SbNbAs2Br2 (P-6m2)

SbNbAs2Br2 was derived from SbNbAs2Cl2 (P-6m2; itself made from MoS2 by substitution) by replacing Cl by Br.

We optimised the atoms and lattice with plane-wave PBE+D3(BJ) in VASP, keeping the symmetry.

Computing times, on virtual CPUs of a shared server
Method | k-points | One run
PBE+D3(BJ) (VASP) | 13×13×3 | 3.6 min on 1 CPU
One run is the wall time to compute the 6-atom cell from scratch, at fixed geometry with those k-points, plus any analysis of its bands, orbitals and charges, which differs between methods.

The cell's proportions changed by 25% as it relaxed. A machine-learned potential finds that this structure, once disturbed, distorts and gains at least 105 meV per atom. The density of states is a broadened average over interpolated bands, and can be 20% or more from the value at the Fermi level itself. The formation energy's elemental references include the Br2 molecule.

Formation energy (eV/atom): PBE+D3(BJ) gives −0.193
Volume per atom (Å³): PBE+D3(BJ) gives 26.12
Density of states at E_F (states/eV per atom): PBE+D3(BJ) gives 0.71

It has no band gap in PBE+D3(BJ).

The crystal is hexagonal (P-6m2). Its primitive cell in POSCAR format:
SbNbAs2Br2
1.0
3.7964 0 0
-1.8982 3.2878 0
0 0 12.5562
Br As Nb Sb
2 2 1 1
Direct
0.3333 0.6667 0.1682
0.3333 0.6667 0.8318
0.6667 0.3333 0.395
0.6667 0.3333 0.605
0.3333 0.6667 0.5
0.6667 0.3333 0